Crystal record: HfZr2TiN4 (P4mm)

This crystal was derived from HfZr2VN4 (P4mm; itself made from HfN by substitution) by replacing V by Ti.

Structure relaxed by PBE in the program VASP. Relaxed separately: the machine-learned potential MACE-MPA-0.

Computing times, on virtual CPUs of a shared server
Method | k-points | One run
PBE (VASP) | 12×12×4 | 3.6 min on 1 CPU
LAK (VASP) | 12×12×4 | 4.8 min on 4 CPUs
MACE-MPA-0 | n/a | under 1 s on 1 CPU
One run is the wall time to compute the 8-atom cell from scratch, at fixed geometry with those k-points, plus any analysis of its bands, orbitals and charges, which differs between methods.

The density of states is a broadened average over interpolated bands, and can be 20% or more from the value at the Fermi level itself.

data_HfZr2TiN4
_symmetry_space_group_name_H-M 'P4mm'
_symmetry_Int_Tables_number 99
_cell_length_a 3.193
_cell_length_b 3.193
_cell_length_c 9.008
_cell_angle_alpha 90
_cell_angle_beta 90
_cell_angle_gamma 90
loop_
_atom_site_label
_atom_site_fract_x
_atom_site_fract_y
_atom_site_fract_z
N1 0 0 0.2527
N2 0.5 0.5 0.4932
N3 0 0 0.7465
N4 0.5 0.5 0.0075
Ti1 0.5 0.5 0.2484
Zr1 0 0 0.0086
Zr2 0.5 0.5 0.7516
Hf1 0 0 0.4915

Formation energy (eV/atom): PBE gives −1.724, MACE-MPA-0 gives −1.737
Volume per atom (Å³): PBE gives 11.48, MACE-MPA-0 gives 11.55
Bulk modulus (GPa): MACE-MPA-0 gives 263
Density of states at E_F (states/eV per atom): PBE gives 0.38

It has no band gap in PBE, and the states at the Fermi level are mainly Ti d and Zr d.

At 0 K, MACE-MPA-0 finds it unstable, with imaginary vibration in a supercell of 32 atoms (down to 56i cm⁻¹).